Relaxed structures: LiCNS

One point defect at a time was put into LiCNS: Li vacancy; S vacancy; C-on-S antisite. The perfect cell has 32 atoms. Its lattice was held, and the atoms relaxed.

LiCNS (Pnma), relaxed in r2SCAN:
{"group": "Pnma", "cell": {"a": 12.437, "b": 3.668, "c": 5.292}, "sites": [["C", "4c", 0.1108, 0.75, 0.614], ["Li", "4c", 0.0929, 0.25, 0.0463], ["N", "4c", 0.0588, 0.75, 0.8008], ["S", "4c", 0.1846, 0.75, 0.362]]}

LiCNS (Pnma), relaxed in PBEsol:
{"group": "Pnma", "cell": {"a": 12.316, "b": 3.632, "c": 5.217}, "sites": [["C", "4c", 0.1118, 0.75, 0.6081], ["Li", "4c", 0.093, 0.25, 0.0411], ["N", "4c", 0.058, 0.75, 0.7974], ["S", "4c", 0.1872, 0.75, 0.3533]]}

A neutral Li vacancy in LiCNS (Pnma), 32-atom cell, spin-polarized, relaxed in r2SCAN:
31
Lattice="0 3.6675 5.2916 0 -3.6675 5.2916 12.4366 0 0" pbc="T T T"
N 5.525 0.917 1.592
S 2.346 -1.018 1.874
C 10.943 0.917 2.096
Li 7.394 0.917 2.444
Li 5.072 -0.924 2.886
C 1.377 -0.845 3.164
S 10.082 0.917 3.474
N 6.929 -0.931 3.738
N 0.676 -0.689 4.094
N 0.676 2.523 4.094
S 3.946 0.917 4.544
S 3.954 -2.751 4.567
C 7.573 -0.924 4.728
C 7.573 2.758 4.728
Li 11.426 -1.041 5.125
Li 11.426 2.875 5.125
Li 1.082 0.917 5.445
C 4.887 -2.751 5.887
C 4.878 0.917 5.868
S 8.496 -0.916 6.057
S 8.496 2.75 6.057
N 11.536 -2.751 6.37
N 11.735 0.917 6.404
N 5.525 0.917 6.856
S 2.346 -0.816 7.166
C 11.058 0.917 7.368
Li 7.379 0.917 7.726
Li 5.072 -0.91 8.178
C 1.377 -0.988 8.456
S 10.112 0.917 8.686
N 6.929 -0.902 9.029

A neutral Li vacancy in LiCNS (Pnma), 32-atom cell, spin-polarized, relaxed in PBEsol:
31
Lattice="0 3.6319 5.2168 0 -3.6319 5.2168 12.3156 0 0" pbc="T T T"
N 5.482 0.908 1.536
S 2.362 -0.978 1.8
C 10.817 0.908 2.105
Li 7.313 0.908 2.441
Li 5.011 -0.919 2.808
C 1.384 -0.821 3.091
S 9.955 0.908 3.487
N 6.841 -0.923 3.703
N 0.669 -0.678 4.021
N 0.669 2.494 4.021
S 3.874 -2.724 4.448
S 3.872 0.908 4.436
C 7.503 -0.917 4.69
C 7.503 2.732 4.69
Li 11.329 -1.018 5.074
Li 11.329 2.834 5.074
Li 1.098 0.908 5.368
C 4.825 -2.724 5.761
C 4.82 0.908 5.753
S 8.442 -0.908 6.013
S 8.442 2.724 6.013
N 11.414 -2.724 6.298
N 11.637 0.908 6.333
N 5.488 0.908 6.736
S 2.362 -0.838 7.017
C 10.941 0.908 7.292
Li 7.306 0.908 7.642
Li 5.011 -0.897 8.024
C 1.384 -0.995 8.308
S 9.981 0.908 8.604
N 6.841 -0.893 8.92

A neutral S vacancy in LiCNS (Pnma), 32-atom cell, relaxed in r2SCAN:
31
Lattice="0 3.6675 5.2916 0 -3.6675 5.2916 12.4366 0 0" pbc="T T T"
N 5.423 0.917 1.658
S 2.33 -0.919 1.977
C 11.07 0.917 2.043
Li 7.336 0.917 2.423
Li 5.094 -1.019 2.753
C 1.418 -0.883 3.312
S 10.146 0.917 3.371
N 6.938 -0.939 3.662
N 0.775 -0.866 4.305
N 0.775 2.7 4.305
S 3.935 -2.751 4.578
C 7.578 -0.931 4.655
C 7.578 2.765 4.655
Li 11.289 -0.911 5.059
Li 11.289 2.744 5.059
Li 1.193 -2.751 5.591
Li 1.101 0.917 5.606
C 4.833 0.917 5.821
C 4.817 -2.751 5.935
S 8.486 -0.924 5.994
S 8.486 2.758 5.994
N 11.723 -2.751 6.349
N 11.674 0.917 6.362
N 5.489 0.917 6.796
S 2.33 -0.915 7.268
C 11.038 0.917 7.358
Li 7.369 0.917 7.625
Li 5.094 -0.815 8.045
C 1.418 -0.95 8.604
S 10.134 0.917 8.697
N 6.938 -0.895 8.954

A neutral S vacancy in LiCNS (Pnma), 32-atom cell, relaxed in PBEsol:
31
Lattice="0 3.6319 5.2168 0 -3.6319 5.2168 12.3156 0 0" pbc="T T T"
N 5.379 0.908 1.61
S 2.337 -0.915 1.897
C 10.946 0.908 2.04
Li 7.269 0.908 2.407
Li 5.04 -1 2.702
C 1.414 -0.876 3.229
S 10.012 0.908 3.366
N 6.86 -0.929 3.628
N 0.759 -0.859 4.223
N 0.759 2.675 4.223
S 3.865 -2.724 4.46
C 7.517 -0.921 4.618
C 7.517 2.737 4.618
Li 11.178 -0.9 5.009
Li 11.178 2.716 5.009
Li 1.18 -2.724 5.479
Li 1.097 0.908 5.504
C 4.753 0.908 5.728
C 4.759 -2.724 5.813
S 8.437 -0.915 5.954
S 8.437 2.731 5.954
N 11.615 -2.724 6.273
N 11.568 0.908 6.288
N 5.455 0.908 6.68
S 2.337 -0.901 7.114
C 10.915 0.908 7.282
Li 7.301 0.908 7.551
Li 5.04 -0.816 7.919
C 1.414 -0.94 8.446
S 9.998 0.908 8.617
N 6.86 -0.887 8.844

A neutral C-on-S antisite in LiCNS (Pnma), 32-atom cell, spin-polarized, relaxed in r2SCAN:
32
Lattice="0 3.6675 5.2916 0 -3.6675 5.2916 12.4366 0 0" pbc="T T T"
N 5.469 0.917 1.559
S 2.32 -0.92 1.9
C 11.074 0.917 2.016
Li 7.358 0.917 2.37
Li 4.919 -0.62 3.041
C 1.406 -0.891 3.235
S 10.151 0.917 3.346
N 6.907 -0.879 3.704
N 0.762 -0.873 4.226
N 0.762 2.707 4.226
S 3.918 -2.751 4.521
C 4.367 0.917 4.599
C 7.564 -0.895 4.688
C 7.564 2.729 4.688
Li 11.287 -0.916 5.021
Li 11.287 2.75 5.021
Li 1.188 -2.751 5.535
Li 1.09 0.917 5.518
C 4.924 0.917 5.816
C 4.825 -2.751 5.862
S 8.485 -0.909 6.017
S 8.485 2.743 6.017
N 11.726 -2.751 6.322
N 11.676 0.917 6.339
N 5.482 0.917 6.874
S 2.32 -0.914 7.191
C 11.04 0.917 7.334
Li 7.262 0.917 7.813
Li 4.919 -1.214 8.332
C 1.406 -0.943 8.527
S 10.137 0.917 8.677
N 6.907 -0.954 8.996

A neutral C-on-S antisite in LiCNS (Pnma), 32-atom cell, spin-polarized, relaxed in PBEsol:
32
Lattice="0 3.6319 5.2168 0 -3.6319 5.2168 12.3156 0 0" pbc="T T T"
N 5.438 0.908 1.5
S 2.324 -0.911 1.821
C 10.95 0.908 2.018
Li 7.281 0.908 2.373
Li 4.873 -0.632 2.959
C 1.4 -0.885 3.153
S 10.018 0.908 3.346
N 6.829 -0.864 3.676
N 0.742 -0.868 4.144
N 0.742 2.684 4.144
S 3.841 -2.724 4.405
C 4.327 0.908 4.498
C 7.501 -0.882 4.659
C 7.501 2.698 4.659
Li 11.177 -0.906 4.977
Li 11.177 2.722 4.977
Li 1.171 -2.724 5.422
Li 1.087 0.908 5.416
C 4.769 -2.724 5.736
C 4.874 0.908 5.719
S 8.433 -0.899 5.984
S 8.433 2.715 5.984
N 11.615 -2.724 6.248
N 11.572 0.908 6.269
N 5.434 0.908 6.789
S 2.324 -0.905 7.038
C 10.917 0.908 7.261
Li 7.197 0.908 7.726
Li 4.873 -1.184 8.176
C 1.4 -0.931 8.37
S 10 0.908 8.598
N 6.829 -0.952 8.893
